Relaxed structures: MnNbAs2

Films of MnNbAs2 with (10-10) faces were cut to different thicknesses. Each has the bulk's composition, and bare surfaces. The in-plane lattice was held at the bulk's, and all atoms relaxed.

The (10-10) surface of MnNbAs2 (P-3m1), 6.2 Å film, spin-polarized, relaxed in PBE (GPAW):
8
Lattice="3.5687 0 0 0 6.1188 0 0 0 18.1577" pbc="T T F"
As 0 4.601 6.396
Mn 1.784 5.992 7.51
Nb 1.784 3.199 7.772
As 0 1.355 8.366
As 1.784 4.764 9.792
Nb 0 2.919 10.386
Mn 0 0.127 10.648
As 1.784 1.518 11.761

The (10-10) surface of MnNbAs2 (P-3m1), 9.3 Å film, spin-polarized, relaxed in PBE (GPAW):
12
Lattice="3.5687 0 0 0 6.1188 0 0 0 21.2524" pbc="T T F"
As 0 4.595 6.406
Mn 1.784 6.036 7.486
Nb 1.784 3.167 7.745
As 0 1.379 8.476
As 1.784 4.746 9.669
Mn 0 0 10.626
Nb 0 3.059 10.626
As 1.784 1.373 11.584
As 0 4.739 12.776
Nb 1.784 2.951 13.507
Mn 1.784 0.083 13.766
As 0 1.523 14.847

The (10-10) surface of MnNbAs2 (P-3m1), 12.4 Å film, spin-polarized, relaxed in PBE (GPAW):
16
Lattice="3.5687 0 0 0 6.1188 0 0 0 24.347" pbc="T T F"
As 0 4.607 6.39
Mn 1.784 6.045 7.474
Nb 1.784 3.174 7.72
As 0 1.384 8.464
As 1.784 4.748 9.658
Mn 0 0.053 10.629
Nb 0 3.038 10.599
As 1.784 1.41 11.682
As 0 4.708 12.665
Nb 1.784 3.081 13.748
Mn 1.784 6.066 13.718
As 0 1.37 14.689
As 1.784 4.735 15.883
Nb 0 2.945 16.627
Mn 0 0.074 16.873
As 1.784 1.512 17.957
